Relaxed structures: La2MnNiO6

In La2MnNiO6, every Mn atom was replaced by Ti, Cr or Fe. Each began in the structure of La2MnNiO6, and the atoms and the lattice relaxed within its symmetry.

La2MnNiO6 (Fm-3m), spin-polarized, unstable to distortion according to a learned potential, relaxed in r2SCAN (VASP):
{"group": "Fm-3m", "cell": {"a": 7.697}, "sites": [["La", "8c", 0.25, 0.25, 0.25], ["Mn", "4b", 0, 0, 0.5], ["Ni", "4a", 0, 0, 0], ["O", "24e", 0, 0, 0.2556]]}

La2MnNiO6 (Fm-3m), spin-polarized, unstable to distortion according to a learned potential, relaxed in PBEsol (VASP):
{"group": "Fm-3m", "cell": {"a": 7.633}, "sites": [["La", "8c", 0.25, 0.25, 0.25], ["Mn", "4b", 0, 0, 0.5], ["Ni", "4a", 0, 0, 0], ["O", "24e", 0, 0, 0.2542]]}

La2TiNiO6 (Fm-3m), spin-polarized, unstable to distortion according to a learned potential, relaxed in r2SCAN (VASP):
{"group": "Fm-3m", "cell": {"a": 7.806}, "sites": [["La", "8c", 0.25, 0.25, 0.25], ["Ni", "4a", 0, 0, 0], ["O", "24e", 0, 0, 0.2536], ["Ti", "4b", 0, 0, 0.5]]}

La2CrNiO6 (Fm-3m), spin-polarized, unstable to distortion according to a learned potential, relaxed in PBEsol (VASP):
{"group": "Fm-3m", "cell": {"a": 7.65}, "sites": [["Cr", "4b", 0, 0, 0.5], ["La", "8c", 0.25, 0.25, 0.25], ["Ni", "4a", 0, 0, 0], ["O", "24e", 0, 0, 0.2538]]}
